Orthorhombic Mo2SnP from first principles

Mo2SnP was built from Mo2AsP (Pmn21; itself made from MoAs by substitution) by replacing As by Sn.

How was it computed?
Structure relaxed by r2SCAN in a DFT program. Relaxed separately: the hybrid HSE06, PBEsol and the machine-learned potential PET-MAD-S 1.6.

Computing times, on virtual CPUs of a shared Intel Xeon server
Method | k-points | One run
r2SCAN | 11×6×6 | 2.3 min on 2 CPUs
PBEsol | 11×6×6 | 2.7 min on 1 CPU
r2SCAN+SOC | 11×6×6 | 2.8 min on 4 CPUs
HSE06 | 9×5×5 | 3 min on 4 CPUs
PET-MAD-S 1.6 | n/a | under 1 s on 1 CPU
One run is the wall time to compute the 8-atom cell from scratch, at fixed geometry with those k-points, plus any analysis of its bands, orbitals and charges, which differs between methods.

The formation energy's elemental references include orthorhombic P. HSE06 tends to make a metal's bands too wide and its moments too large, so a GGA is often nearer to measurement. The density of states is a broadened average over interpolated bands, and can be 20% or more from the value at the Fermi level itself.

Where are the atoms?
{"space_group": "Pmn21 (No. 31)", "abc_angstrom": [3.262, 6.283, 6.609], "angles": [90, 90, 90], "sites": [["P", "2a", 0, 0.426, 0.0638], ["Sn", "2a", 0, 0.942, 0.4368], ["Mo", "2a", 0, 0.7125, 0.818], ["Mo", "2a", 0, 0.3032, 0.6814]]}

What does the calculation predict?
Property | Method and value
Formation energy (eV/atom) | r2SCAN gives −0.150, HSE06 gives −0.157, PBEsol gives −0.228, PET-MAD-S 1.6 gives −0.146
Volume per atom (Å³) | r2SCAN gives 16.93, HSE06 gives 16.59, PBEsol gives 16.56, PET-MAD-S 1.6 gives 17.08
Bulk modulus (GPa) | PBEsol gives 178
Density of states at E_F (states/eV per atom) | r2SCAN gives 0.66, HSE06 gives 0.54, PBEsol gives 0.66
Shear modulus (GPa) | PBEsol gives 78
Debye temperature from elasticity (K) | PBEsol gives 395
Highest phonon at Γ (cm⁻¹) | PBEsol gives 398, PET-MAD-S 1.6 gives 386

It has no band gap in r2SCAN, and the states at the Fermi level are mainly Mo d. It has none in HSE06 either.

What is known of its stability?
At 0 K, PBEsol finds an imaginary vibration in a supercell of 128 atoms, which may only come from too few k-points.